Computed properties of VFeIrNi (Pmmm)

The starting structure is a calculated one from the Alexandria database (agm005185498).

How was it computed?
The geometry is from PBEsol (Quantum ESPRESSO, 45 Ry cutoff) under symmetry constraints. Values from the machine-learned potential MACE-MPA-0 follow a separate relaxation.

Computing times, on virtual CPUs of a shared Intel Xeon server
Method | k-points | One run
PBEsol (Quantum ESPRESSO) | 10×10×10 | 3.2 min on 8 CPUs
r2SCAN (VASP) | 10×10×10 | not given
HLE17 (VASP) | 10×10×10 | not given
MACE-MPA-0 | n/a | under 1 s on 1 CPU
PBEsol+DMFT (w2dynamics) | 14×14×14 | not given
One run is the wall time to compute the 4-atom cell from scratch, at fixed geometry with those k-points, plus any analysis of its bands, orbitals and charges, which differs between methods. DMFT's k-points and times are for primitive cells, which can have fewer atoms, and one run covers its bands and all the iterations of its loop.

Bulk VFeIrNi was computed with parallel spins. At its relaxed geometry under PBEsol, the lower of two antiparallel starts ends about 30 meV per magnetic atom higher, and no other order was tried.

Where are the atoms?
data_VFeIrNi
_symmetry_space_group_name_H-M 'Pmmm'
_symmetry_Int_Tables_number 47
_cell_length_a 3.592
_cell_length_b 3.646
_cell_length_c 3.65
_cell_angle_alpha 90
_cell_angle_beta 90
_cell_angle_gamma 90
loop_
_atom_site_label
_atom_site_fract_x
_atom_site_fract_y
_atom_site_fract_z
V1 0 0 0
Fe1 0.5 0.5 0
Ni1 0 0.5 0.5
Ir1 0.5 0 0.5

What does the calculation predict?
Property | Method and value
Formation energy (eV/atom) | MACE-MPA-0 gives −0.318
Volume per atom (Å³) | MACE-MPA-0 gives 12.43
Bulk modulus (GPa) | MACE-MPA-0 gives 239

Dynamical mean-field theory (PBEsol+DMFT in w2dynamics; U = 6.6 eV and J = 0.82 eV on Fe d; U = 8.5 eV and J = 0.93 eV on Ni d; U = 4.9 eV and J = 0.64 eV on V d) describes the paramagnet at 600 K. Such results depend on U and J. The paramagnet is a metal whose quasiparticles are damped, so its mass enhancement is rough. It has a mass enhancement of 2.0 and unscreened d moments of up to 1.0 μB.

What is known of its stability?
At 0 K, MACE-MPA-0 finds no imaginary vibration in a supercell of 32 atoms.